Relaxed structures: YHBrI

In YHBrI, one Br atom in 8 was replaced by S, Cl or Se. All runs used one cell of 32 atoms, in which the atoms and the lattice relaxed.

YHBrI (P63mc), relaxed in r2SCAN+D3(BJ):
{"group": "P6_3mc", "cell": {"a": 3.906, "c": 14.764}, "sites": [["Br", "2b", "1/3", "2/3", 0.373], ["H", "2b", "1/3", "2/3", 0.002], ["I", "2b", "1/3", "2/3", 0.6449], ["Y", "2a", 0, 0, 0.4999]]}

YHBrI (P63mc), relaxed in r2SCAN+D3(BJ)-ATM:
{"group": "P6_3mc", "cell": {"a": 3.91, "c": 14.853}, "sites": [["Br", "2b", "1/3", "2/3", 0.3738], ["H", "2b", "1/3", "2/3", 0.002], ["I", "2b", "1/3", "2/3", 0.6441], ["Y", "2a", 0, 0, 0.4999]]}

S substituting for Br in YHBrI (P63mc), 1 in 8, spin-polarized, relaxed in r2SCAN+D3(BJ):
{"group": "P3m1", "cell": {"a": 7.816, "c": 14.634}, "sites": [["Br", "1c", "2/3", "1/3", 0.8737], ["Br", "3d", 0.0021, 0.501, 0.3691], ["Br", "3d", 0.167, 0.3341, 0.874], ["H", "1a", 0, 0, 0.0038], ["H", "1c", "2/3", "1/3", 0.4986], ["H", "3d", 0.0001, 0.5, 0.0043], ["H", "3d", 0.1689, 0.3379, 0.5007], ["I", "1a", 0, 0, 0.6472], ["I", "1c", "2/3", "1/3", 0.1472], ["I", "3d", 0.166, 0.332, 0.1481], ["I", "3d", 0.5005, 0.001, 0.6424], ["S", "1a", 0, 0, 0.3872], ["Y", "1b", "1/3", "2/3", 0.0025], ["Y", "1b", "1/3", "2/3", 0.4973], ["Y", "3d", 0.3251, 0.1625, 0.4932], ["Y", "3d", 0.3332, 0.1666, 0.0017]]}

S substituting for Br in YHBrI (P63mc), 1 in 8, spin-polarized, relaxed in rVV10:
{"group": "P3m1", "cell": {"a": 7.859, "c": 14.569}, "sites": [["Br", "1c", "2/3", "1/3", 0.8711], ["Br", "3d", 0.0028, 0.5014, 0.3655], ["Br", "3d", 0.1671, 0.3342, 0.8715], ["H", "1a", 0, 0, 0.004], ["H", "1c", "2/3", "1/3", 0.4968], ["H", "3d", 0.0001, 0.5001, 0.0047], ["H", "3d", 0.1694, 0.3388, 0.5007], ["I", "1a", 0, 0, 0.6504], ["I", "1c", "2/3", "1/3", 0.1504], ["I", "3d", 0.1657, 0.3315, 0.1515], ["I", "3d", 0.5006, 0.0012, 0.6466], ["S", "1a", 0, 0, 0.3833], ["Y", "1b", "1/3", "2/3", 0.0029], ["Y", "1b", "1/3", "2/3", 0.4969], ["Y", "3d", 0.325, 0.1625, 0.4916], ["Y", "3d", 0.3331, 0.1666, 0.0019]]}

S substituting for Br in YHBrI (P63mc), 1 in 8, spin-polarized, relaxed in r2SCAN+D3(BJ)-ATM:
{"group": "P3m1", "cell": {"a": 7.824, "c": 14.716}, "sites": [["Br", "1c", "2/3", "1/3", 0.8742], ["Br", "3d", 0.0021, 0.501, 0.3697], ["Br", "3d", 0.167, 0.334, 0.8746], ["H", "1a", 0, 0, 0.0037], ["H", "1c", "2/3", "1/3", 0.4987], ["H", "3d", 0.0001, 0.5, 0.0041], ["H", "3d", 0.169, 0.3379, 0.5008], ["I", "1a", 0, 0, 0.6467], ["I", "1c", "2/3", "1/3", 0.1465], ["I", "3d", 0.1661, 0.3322, 0.1473], ["I", "3d", 0.5004, 0.0009, 0.642], ["S", "1a", 0, 0, 0.388], ["Y", "1b", "1/3", "2/3", 0.0023], ["Y", "1b", "1/3", "2/3", 0.4973], ["Y", "3d", 0.3253, 0.1627, 0.4932], ["Y", "3d", 0.3332, 0.1666, 0.0016]]}

Cl substituting for Br in YHBrI (P63mc), 1 in 8, relaxed in r2SCAN+D3(BJ):
{"group": "P3m1", "cell": {"a": 7.802, "c": 14.723}, "sites": [["Br", "1c", "2/3", "1/3", 0.8729], ["Br", "3d", 0.0003, 0.5002, 0.3712], ["Br", "3d", 0.1668, 0.3336, 0.873], ["Cl", "1a", 0, 0, 0.3844], ["H", "1a", 0, 0, 0.0023], ["H", "1c", "2/3", "1/3", 0.5003], ["H", "3d", 0.0001, 0.5001, 0.0025], ["H", "3d", 0.1671, 0.3341, 0.501], ["I", "1a", 0, 0, 0.6448], ["I", "1c", "2/3", "1/3", 0.1454], ["I", "3d", 0.1663, 0.3327, 0.1459], ["I", "3d", 0.5002, 0.0005, 0.6438], ["Y", "1b", "1/3", "2/3", 0.0006], ["Y", "1b", "1/3", "2/3", 0.4988], ["Y", "3d", 0.3317, 0.1658, 0.4983], ["Y", "3d", 0.3333, 0.1666, 0.0002]]}

Cl substituting for Br in YHBrI (P63mc), 1 in 8, relaxed in rVV10:
{"group": "P3m1", "cell": {"a": 7.863, "c": 14.623}, "sites": [["Br", "1c", "2/3", "1/3", 0.87], ["Br", "3d", 0.0003, 0.5002, 0.3682], ["Br", "3d", 0.1669, 0.3337, 0.8701], ["Cl", "1a", 0, 0, 0.3819], ["H", "1a", 0, 0, 0.0022], ["H", "1c", "2/3", "1/3", 0.5], ["H", "3d", 0.0002, 0.5001, 0.0025], ["H", "3d", 0.1671, 0.3342, 0.5008], ["I", "1a", 0, 0, 0.6478], ["I", "1c", "2/3", "1/3", 0.1485], ["I", "3d", 0.1662, 0.3323, 0.1492], ["I", "3d", 0.5003, 0.0005, 0.6468], ["Y", "1b", "1/3", "2/3", 0.0008], ["Y", "1b", "1/3", "2/3", 0.4987], ["Y", "3d", 0.3316, 0.1658, 0.4981], ["Y", "3d", 0.3332, 0.1666, 0.0002]]}

Cl substituting for Br in YHBrI (P63mc), 1 in 8, relaxed in r2SCAN+D3(BJ)-ATM:
{"group": "P3m1", "cell": {"a": 7.81, "c": 14.813}, "sites": [["Br", "1c", "2/3", "1/3", 0.8737], ["Br", "3d", 0.0003, 0.5001, 0.3719], ["Br", "3d", 0.1668, 0.3336, 0.8738], ["Cl", "1a", 0, 0, 0.3852], ["H", "1a", 0, 0, 0.0023], ["H", "1c", "2/3", "1/3", 0.5003], ["H", "3d", 0.0001, 0.5001, 0.0025], ["H", "3d", 0.1671, 0.3342, 0.501], ["I", "1a", 0, 0, 0.644], ["I", "1c", "2/3", "1/3", 0.1447], ["I", "3d", 0.1664, 0.3328, 0.1451], ["I", "3d", 0.5002, 0.0004, 0.643], ["Y", "1b", "1/3", "2/3", 0.0006], ["Y", "1b", "1/3", "2/3", 0.4988], ["Y", "3d", 0.3317, 0.1658, 0.4984], ["Y", "3d", 0.3333, 0.1666, 0.0003]]}

Se substituting for Br in YHBrI (P63mc), 1 in 8, spin-polarized, relaxed in r2SCAN+D3(BJ):
{"group": "P3m1", "cell": {"a": 7.838, "c": 14.592}, "sites": [["Br", "1c", "2/3", "1/3", 0.8736], ["Br", "3d", 0.002, 0.501, 0.3703], ["Br", "3d", 0.1668, 0.3337, 0.8738], ["H", "1a", 0, 0, 0.0038], ["H", "1c", "2/3", "1/3", 0.4996], ["H", "3d", 0.0002, 0.5001, 0.0042], ["H", "3d", 0.1669, 0.3338, 0.4996], ["I", "1a", 0, 0, 0.6451], ["I", "1c", "2/3", "1/3", 0.1475], ["I", "3d", 0.0001, 0.5001, 0.6433], ["I", "3d", 0.1662, 0.3324, 0.1482], ["Se", "1a", 0, 0, 0.3771], ["Y", "1b", "1/3", "2/3", 0.0019], ["Y", "1b", "1/3", "2/3", 0.498], ["Y", "3d", 0.3326, 0.1663, 0.496], ["Y", "3d", 0.3332, 0.1666, 0.0016]]}

Se substituting for Br in YHBrI (P63mc), 1 in 8, spin-polarized, relaxed in rVV10:
{"group": "P3m1", "cell": {"a": 7.891, "c": 14.536}, "sites": [["Br", "1c", "2/3", "1/3", 0.8709], ["Br", "3d", 0.0021, 0.5011, 0.3676], ["Br", "3d", 0.1669, 0.3338, 0.8712], ["H", "1a", 0, 0, 0.0037], ["H", "1c", "2/3", "1/3", 0.4993], ["H", "3d", 0.0002, 0.5001, 0.0043], ["H", "3d", 0.1676, 0.3351, 0.4999], ["I", "1a", 0, 0, 0.6488], ["I", "1c", "2/3", "1/3", 0.1503], ["I", "3d", 0.1661, 0.3322, 0.1511], ["I", "3d", 0.5, 0, 0.6467], ["Se", "1a", 0, 0, 0.3727], ["Y", "1b", "1/3", "2/3", 0.002], ["Y", "1b", "1/3", "2/3", 0.4983], ["Y", "3d", 0.3303, 0.1652, 0.4951], ["Y", "3d", 0.3331, 0.1666, 0.0015]]}

Se substituting for Br in YHBrI (P63mc), 1 in 8, spin-polarized, relaxed in r2SCAN+D3(BJ)-ATM:
{"group": "P3m1", "cell": {"a": 7.845, "c": 14.688}, "sites": [["Br", "1c", "2/3", "1/3", 0.8745], ["Br", "3d", 0.002, 0.501, 0.3709], ["Br", "3d", 0.1668, 0.3337, 0.8747], ["H", "1a", 0, 0, 0.0039], ["H", "1c", "2/3", "1/3", 0.4994], ["H", "3d", 0.0002, 0.5001, 0.0042], ["H", "3d", 0.167, 0.3341, 0.4996], ["I", "1a", 0, 0, 0.6446], ["I", "1c", "2/3", "1/3", 0.1468], ["I", "3d", 0.0002, 0.5001, 0.6426], ["I", "3d", 0.1662, 0.3325, 0.1475], ["Se", "1a", 0, 0, 0.3776], ["Y", "1b", "1/3", "2/3", 0.002], ["Y", "1b", "1/3", "2/3", 0.4979], ["Y", "3d", 0.3321, 0.1661, 0.4958], ["Y", "3d", 0.3332, 0.1666, 0.0017]]}
